Pt2Pd4Ge2Si (Pm)

The starting structure is that of Pd2Ge (P-62m), with 1/3 of the Pd replaced by Pt and 1/3 of the Ge replaced by Si in one ordered arrangement.

How was it computed?
Quantum ESPRESSO relaxed the cell in PBE, with GBRV 1.5 ultrasoft PBE pseudopotentials, cutoffs of 45 Ry for the orbitals and 360 Ry for the density, and Gaussian smearing of 0.1 eV. A copy was also relaxed with the machine-learned potential PET-OMat-S.

Computing times, on virtual CPUs of a shared server
Method | k-points | One run
PBE (Quantum ESPRESSO) | 6×9×6 | 3.3 min on 8 CPUs
r2SCAN (VASP) | 6×9×6 | not given
PET-OMat-S | n/a | under 1 s on 1 CPU
One run is the wall time to compute the 9-atom cell from scratch, at fixed geometry with those k-points, plus any analysis of its bands, orbitals and charges, which differs between methods.

The density of states is a broadened average over interpolated bands, and can be 20% or more from the value at the Fermi level itself.

Where are the atoms?
The crystal is monoclinic (Pm). Its primitive cell in fractional coordinates:
a, b, c = 6.597, 3.597, 6.708 Å; α, β, γ = 90°, 120.21°, 90°
Si 0.6739 0 0.3345
Ge 0.328 0 0.6586
Ge 0.9965 0.5 0.0003
Pd 0.41 0.5 0.0332
Pd 0.6191 0.5 0.5864
Pd 0.27 0 0.2698
Pd 0.006 0 0.7372
Pt 0.9732 0.5 0.3856
Pt 0.7233 0 0.9944

What does the calculation predict?
Property | Method and value
Formation energy (eV/atom) | PBE gives −0.543, PET-OMat-S gives −0.548
Volume per atom (Å³) | PBE gives 15.28, PET-OMat-S gives 15.30
Bulk modulus (GPa) | PET-OMat-S gives 163
Density of states at E_F (states/eV per atom) | PBE gives 0.22

It has no band gap in PBE.

What is known of its stability?
At 0 K, PET-OMat-S finds no imaginary vibration in a supercell of 72 atoms.